Computed properties of NbWMo5 (Fmm2)

The starting structure is that of Mo (Im-3m), with 1/7 of the Mo replaced by W and 1/7 of the Mo replaced by Nb in one ordered arrangement.

We optimised the atoms and lattice with plane-wave PBEsol in Quantum ESPRESSO, keeping the symmetry. For comparison we relaxed it with the machine-learned potential PET-OMAD-S.

Computing times, on virtual CPUs of a shared server
Method | k-points | One run
PBEsol (Quantum ESPRESSO) | 14×14×14 | 19 min on 16 CPUs
MS2 (VASP) | 14×14×14 | not given
PET-OMAD-S | n/a | under 1 s on 1 CPU
One run is the wall time to compute the 7-atom cell from scratch, at fixed geometry with those k-points, plus any analysis of its bands, orbitals and charges, which differs between methods.

The density of states is a broadened average over interpolated bands, and can be 20% or more from the value at the Fermi level itself. The k-mesh alone can make changes of about 3% in the density of states, so its trend here is hardly resolved.

The crystal is orthorhombic (Fmm2). Its primitive cell in POSCAR format:
NbWMo5
1.0
0 2.2275 -1.5728
0 2.2275 1.5728
15.6092 0 -1.5728
Nb Mo W
1 5 1
Direct
0.7145 0.2855 0.5709
0.9993 0.0007 0.0013
0.4286 0.5714 0.1428
0.8583 0.1417 0.2835
0.2882 0.7118 0.4236
0.1409 0.8591 0.7183
0.5702 0.4298 0.8595

Property | PBEsol | PET-OMAD-S
Formation energy (eV/atom) | −0.033 | −0.021
Volume per atom (Å³) | 15.62 | 15.66
Bulk modulus (GPa) | n/a | 247
Density of states at E_F (states/eV per atom) | 0.52 | n/a

It has no band gap in PBEsol, and the states at the Fermi level are mainly Mo d.

At 0 K, PET-OMAD-S finds no imaginary vibration at the zone centre.